Relaxed structures: Bi4Te3

In Bi4Te3, every Te atom was replaced by S or Se. Each began in the structure of Bi4Te3, and the atoms and the lattice relaxed within its symmetry.

Bi4Te3 (R-3m), relaxed in PBEsol (VASP):
{"group": "R-3m", "cell": {"a": 4.441, "c": 41.459}, "sites": [["Bi", "6c", 0, 0, 0.1466], ["Bi", "6c", 0, 0, 0.2856], ["Te", "3a", 0, 0, 0], ["Te", "6c", 0, 0, 0.4221]]}

Bi4S3 (R-3m), relaxed in PBEsol (VASP):
{"group": "R-3m", "cell": {"a": 4.156, "c": 38.421}, "sites": [["Bi", "6c", 0, 0, 0.143], ["Bi", "6c", 0, 0, 0.2884], ["S", "3a", 0, 0, 0], ["S", "6c", 0, 0, 0.4146]]}

Bi4Se3 (R-3m), relaxed in PBEsol (VASP):
{"group": "R-3m", "cell": {"a": 4.264, "c": 39.51}, "sites": [["Bi", "6c", 0, 0, 0.1446], ["Bi", "6c", 0, 0, 0.2872], ["Se", "3a", 0, 0, 0], ["Se", "6c", 0, 0, 0.418]]}

Bi4Se3 (R-3m), held on the lattice of Bi4Te3, relaxed in PBEsol (VASP):
{"group": "R-3m", "cell": {"a": 4.44, "c": 41.47}, "sites": [["Bi", "6c", 0, 0, 0.1466], ["Bi", "6c", 0, 0, 0.2895], ["Se", "3a", 0, 0, 0], ["Se", "6c", 0, 0, 0.412]]}
